Relaxed structures: Sn4SSeTe2

One point defect at a time was put into strained Sn4SSeTe2: S vacancy; S-on-Se antisite; S-on-Te antisite (site 1 of 2). The perfect cell has 32 atoms. Its lattice was held, and the atoms relaxed.

Sn4SSeTe2 (P2/m), under -1.5% of biaxial strain in the (001) plane (on the ordered crystal's own axes), relaxed in PBE (VASP):
{"group": "P2/m", "cell": {"a": 7.412, "b": 4.297, "c": 7.682, "beta": 108.98}, "sites": [["S", "1c", 0, 0, 0.5], ["Se", "1b", 0, 0.5, 0], ["Sn", "2m", 0.2289, 0, 0.2473], ["Sn", "2n", 0.2258, 0.5, 0.7368], ["Te", "1d", 0.5, 0, 0], ["Te", "1h", 0.5, 0.5, 0.5]]}

A neutral S vacancy in Sn4SSeTe2 (P2/m), under -1.5% of biaxial strain in the (001) plane (on the ordered crystal's own axes), 32-atom cell, relaxed in PBE (VASP):
{"group": "C2/m", "cell": {"a": 14.825, "b": 17.187, "c": 8.77, "beta": 124.07}, "sites": [["S", "2c", 0, 0, 0.5], ["S", "4h", 0, 0.2493, 0.5], ["Se", "8j", 0.2471, 0.1266, 0.997], ["Sn", "4i", 0.2369, 0.5, 0.7565], ["Sn", "4i", 0.2393, 0, 0.7508], ["Sn", "8j", 0.0029, 0.1266, 0.7348], ["Sn", "8j", 0.0102, 0.3783, 0.7374], ["Sn", "8j", 0.2399, 0.2501, 0.7489], ["Te", "2a", 0, 0, 0], ["Te", "2b", 0, 0.5, 0], ["Te", "4g", 0, 0.2546, 0], ["Te", "8j", 0.2476, 0.3766, 0.4995]]}

A neutral S-on-Se antisite in Sn4SSeTe2 (P2/m), under -1.5% of biaxial strain in the (001) plane (on the ordered crystal's own axes), 32-atom cell, relaxed in PBE (VASP):
{"group": "C2/m", "cell": {"a": 14.825, "b": 17.187, "c": 8.77, "beta": 124.07}, "sites": [["S", "2a", 0, 0, 0], ["S", "8j", 0.2469, 0.3742, 0.4965], ["Se", "2b", 0, 0.5, 0], ["Se", "4g", 0, 0.2495, 0], ["Sn", "4i", 0.2406, 0, 0.2578], ["Sn", "4i", 0.244, 0.5, 0.2615], ["Sn", "8j", 0.0057, 0.1223, 0.2387], ["Sn", "8j", 0.0124, 0.3745, 0.2521], ["Sn", "8j", 0.2451, 0.2502, 0.2652], ["Te", "2c", 0, 0, 0.5], ["Te", "2d", 0, 0.5, 0.5], ["Te", "4h", 0, 0.2473, 0.5], ["Te", "8j", 0.2492, 0.1248, 0.9999]]}

A neutral S-on-Te antisite (site 1 of 2) in Sn4SSeTe2 (P2/m), under -1.5% of biaxial strain in the (001) plane (on the ordered crystal's own axes), 32-atom cell, relaxed in PBE (VASP):
{"group": "C2/m", "cell": {"a": 14.825, "b": 17.187, "c": 8.77, "beta": 124.07}, "sites": [["S", "2c", 0, 0, 0.5], ["S", "8j", 0.2448, 0.122, 0.4949], ["Se", "2a", 0, 0, 0], ["Se", "2b", 0, 0.5, 0], ["Se", "4g", 0, 0.2425, 0], ["Sn", "4i", 0.2414, 0, 0.7204], ["Sn", "4i", 0.2447, 0, 0.2644], ["Sn", "8j", 0.0066, 0.3745, 0.241], ["Sn", "8j", 0.0106, 0.119, 0.2611], ["Sn", "8j", 0.2425, 0.2482, 0.2586], ["Te", "2d", 0, 0.5, 0.5], ["Te", "4h", 0, 0.2498, 0.5], ["Te", "8j", 0.2476, 0.3742, 0.9988]]}
